Relaxed structures: Au7Cu2

In Au7Cu2, one Au atom in 21 (next to 6 Au and 6 Cu) was replaced by Zn, Pd or Pt. All runs used one cell of 27 atoms, in which the atoms and the lattice relaxed.

Au7Cu2 (P-31m), relaxed in HSE06:
{"group": "P-31m", "cell": {"a": 4.987, "c": 6.898}, "sites": [["Au", "1a", 0, 0, 0], ["Au", "6k", 0, 0.3399, 0.3226], ["Cu", "2c", "1/3", "2/3", 0]]}

Zn substituting for Au (next to 6 Au and 6 Cu) in Au7Cu2 (P-31m), 1 in 21, relaxed in r2SCAN:
{"group": "R-3m", "cell": {"a": 8.708, "c": 20.102}, "sites": [["Au", "6c", 0, 0, 0.3315], ["Au", "18h", 0.1056, 0.5528, 0.227], ["Au", "18h", 0.1074, 0.5537, 0.8892], ["Au", "18h", 0.1078, 0.5539, 0.5662], ["Cu", "18f", 0, 0.3452, 0], ["Zn", "3a", 0, 0, 0]]}

Zn substituting for Au (next to 6 Au and 6 Cu) in Au7Cu2 (P-31m), 1 in 21, relaxed in PBEsol:
{"group": "R-3m", "cell": {"a": 8.586, "c": 20.089}, "sites": [["Au", "6c", 0, 0, 0.3316], ["Au", "18h", 0.1068, 0.5534, 0.2266], ["Au", "18h", 0.1078, 0.5539, 0.8894], ["Au", "18h", 0.1086, 0.5543, 0.5646], ["Cu", "18f", 0, 0.3422, 0], ["Zn", "3a", 0, 0, 0]]}

Zn substituting for Au (next to 6 Au and 6 Cu) in Au7Cu2 (P-31m), 1 in 21, relaxed in HSE06:
{"group": "R-3m", "cell": {"a": 8.691, "c": 20.33}, "sites": [["Au", "6c", 0, 0, 0.332], ["Au", "18h", 0.1069, 0.5534, 0.2263], ["Au", "18h", 0.1077, 0.5539, 0.89], ["Au", "18h", 0.1091, 0.5545, 0.5637], ["Cu", "18f", 0, 0.3405, 0], ["Zn", "3a", 0, 0, 0]]}

Pd substituting for Au (next to 6 Au and 6 Cu) in Au7Cu2 (P-31m), 1 in 21, relaxed in r2SCAN:
{"group": "R-3m", "cell": {"a": 8.591, "c": 20.629}, "sites": [["Au", "6c", 0, 0, 0.3337], ["Au", "18h", 0.1057, 0.5528, 0.2262], ["Au", "18h", 0.1061, 0.5531, 0.8937], ["Au", "18h", 0.1081, 0.5541, 0.5601], ["Cu", "18f", 0, 0.3273, 0], ["Pd", "3a", 0, 0, 0]]}

Pd substituting for Au (next to 6 Au and 6 Cu) in Au7Cu2 (P-31m), 1 in 21, relaxed in PBEsol:
{"group": "R-3m", "cell": {"a": 8.5, "c": 20.488}, "sites": [["Au", "6c", 0, 0, 0.3336], ["Au", "18h", 0.1066, 0.5533, 0.2258], ["Au", "18h", 0.1069, 0.5535, 0.893], ["Au", "18h", 0.1086, 0.5543, 0.5598], ["Cu", "18f", 0, 0.3286, 0], ["Pd", "3a", 0, 0, 0]]}

Pd substituting for Au (next to 6 Au and 6 Cu) in Au7Cu2 (P-31m), 1 in 21, relaxed in HSE06:
{"group": "R-3m", "cell": {"a": 8.592, "c": 20.78}, "sites": [["Au", "6c", 0, 0, 0.3335], ["Au", "18h", 0.1068, 0.5534, 0.2257], ["Au", "18h", 0.1072, 0.5536, 0.8929], ["Au", "18h", 0.1089, 0.5545, 0.5596], ["Cu", "18f", 0, 0.3282, 0], ["Pd", "3a", 0, 0, 0]]}

Pt substituting for Au (next to 6 Au and 6 Cu) in Au7Cu2 (P-31m), 1 in 21, relaxed in r2SCAN:
{"group": "R-3m", "cell": {"a": 8.591, "c": 20.645}, "sites": [["Au", "6c", 0, 0, 0.3344], ["Au", "18h", 0.1054, 0.5527, 0.8949], ["Au", "18h", 0.1059, 0.553, 0.2258], ["Au", "18h", 0.1081, 0.5541, 0.5589], ["Cu", "18f", 0, 0.3227, 0], ["Pt", "3a", 0, 0, 0]]}

Pt substituting for Au (next to 6 Au and 6 Cu) in Au7Cu2 (P-31m), 1 in 21, relaxed in PBEsol:
{"group": "R-3m", "cell": {"a": 8.506, "c": 20.494}, "sites": [["Au", "6c", 0, 0, 0.3341], ["Au", "18h", 0.1064, 0.5532, 0.8939], ["Au", "18h", 0.1066, 0.5533, 0.2255], ["Au", "18h", 0.1084, 0.5542, 0.5588], ["Cu", "18f", 0, 0.3252, 0], ["Pt", "3a", 0, 0, 0]]}

Pt substituting for Au (next to 6 Au and 6 Cu) in Au7Cu2 (P-31m), 1 in 21, relaxed in HSE06:
{"group": "R-3m", "cell": {"a": 8.592, "c": 20.786}, "sites": [["Au", "6c", 0, 0, 0.334], ["Au", "18h", 0.1068, 0.5534, 0.8935], ["Au", "18h", 0.1071, 0.5536, 0.2254], ["Au", "18h", 0.1089, 0.5544, 0.5589], ["Cu", "18f", 0, 0.3249, 0], ["Pt", "3a", 0, 0, 0]]}
